LuRe2SiC (Cmcm)

This crystal was modelled from LaRe2SiC (Cmcm; itself made from YRe2SiC by substitution) by replacing La by Lu.

The geometry is from PBE (VASP, 520 eV cutoff) under symmetry constraints. Values from the machine-learned potential SevenNet-l3i5 follow a separate relaxation.

Computing times, on virtual CPUs of a shared server
Method | k-points | One run
PBE (VASP) | 8×8×4 | 1.7 min on 6 CPUs
r2SCAN+rVV10 (VASP) | 8×8×4 | 4 min on 6 CPUs
SevenNet-l3i5 | n/a | under 1 s on 1 CPU
One run is the wall time to compute the 10-atom cell from scratch, at fixed geometry with those k-points, plus any analysis of its bands, orbitals and charges, which differs between methods.

A machine-learned potential finds that this structure, once disturbed, distorts and gains at least 12 meV per atom. The density of states is a broadened average over interpolated bands, and can be 20% or more from the value at the Fermi level itself. The formation energy's elemental references include diamond-cubic C.

The crystal is orthorhombic (Cmcm). Its primitive cell in fractional coordinates:
a, b, c = 5.794, 5.794, 7.242 Å; α, β, γ = 90°, 90°, 140.64°
C 0 0 0.5
C 0 0 0
Si 0.2638 0.7362 0.75
Si 0.7362 0.2638 0.25
Lu 0.5422 0.4578 0.75
Lu 0.4578 0.5422 0.25
Re 0.8269 0.1731 0.5615
Re 0.1731 0.8269 0.4385
Re 0.1731 0.8269 0.0615
Re 0.8269 0.1731 0.9385

Formation energy (eV/atom): PBE gives −0.431, SevenNet-l3i5 gives −0.449
Volume per atom (Å³): PBE gives 15.42, SevenNet-l3i5 gives 15.44
Bulk modulus (GPa): SevenNet-l3i5 gives 212
Density of states at E_F (states/eV per atom): PBE gives 0.44

It has no band gap in PBE, and the states at the Fermi level are mainly Re d.

At 0 K, SevenNet-l3i5 finds no imaginary vibration in a supercell of 80 atoms.